Relaxed structures: SrTiO3

One point defect at a time was put into SrTiO3: Sr-on-Ti antisite; Sr vacancy; Ti-on-Sr antisite. The perfect cell has 35 atoms. Its lattice was held, and the atoms relaxed.

A neutral Sr-on-Ti antisite in SrTiO3 (Pm-3m), 35-atom cell, spin-polarized, relaxed in LDA (Quantum ESPRESSO):
{"group": "R-3", "cell": {"a": 14.434, "c": 6.682}, "sites": [["O", "9d", 0, 0.5, 0.5], ["O", "18f", 0.0104, 0.1321, 0.1823], ["O", "18f", 0.0166, 0.4017, 0.856], ["O", "18f", 0.0569, 0.206, 0.5418], ["Sr", "3a", 0, 0, 0], ["Sr", "3b", 0, 0, 0.5], ["Sr", "18f", 0.0466, 0.7989, 0.1489], ["Ti", "18f", 0.0499, 0.8128, 0.6564]]}

A neutral Sr vacancy in SrTiO3 (Pm-3m), 35-atom cell, spin-polarized, relaxed in LDA (Quantum ESPRESSO):
{"group": "R-3", "cell": {"a": 14.434, "c": 6.682}, "sites": [["O", "9e", 0, 0.5, 0], ["O", "18f", 0.0246, 0.9025, 0.3414], ["O", "18f", 0.0246, 0.4035, 0.3289], ["O", "18f", 0.0748, 0.2222, 0.9982], ["Sr", "18f", 0.0462, 0.8098, 0.6695], ["Ti", "3b", 0, 0, 0.5], ["Ti", "18f", 0.0465, 0.8117, 0.1663]]}

A neutral Ti-on-Sr antisite in SrTiO3 (Pm-3m), 35-atom cell, spin-polarized, relaxed in LDA (Quantum ESPRESSO) (doubtful: the cell's symmetry or starting geometry may have kept it from a lower structure):
{"group": "R-3", "cell": {"a": 14.434, "c": 6.682}, "sites": [["O", "9e", 0, 0.5, 0], ["O", "18f", 0.0209, 0.9034, 0.3335], ["O", "18f", 0.0212, 0.4064, 0.3436], ["O", "18f", 0.0665, 0.2039, 0.0053], ["Sr", "18f", 0.0462, 0.8112, 0.6691], ["Ti", "3a", 0, 0, 0], ["Ti", "3b", 0, 0, 0.5], ["Ti", "18f", 0.047, 0.8103, 0.1655]]}
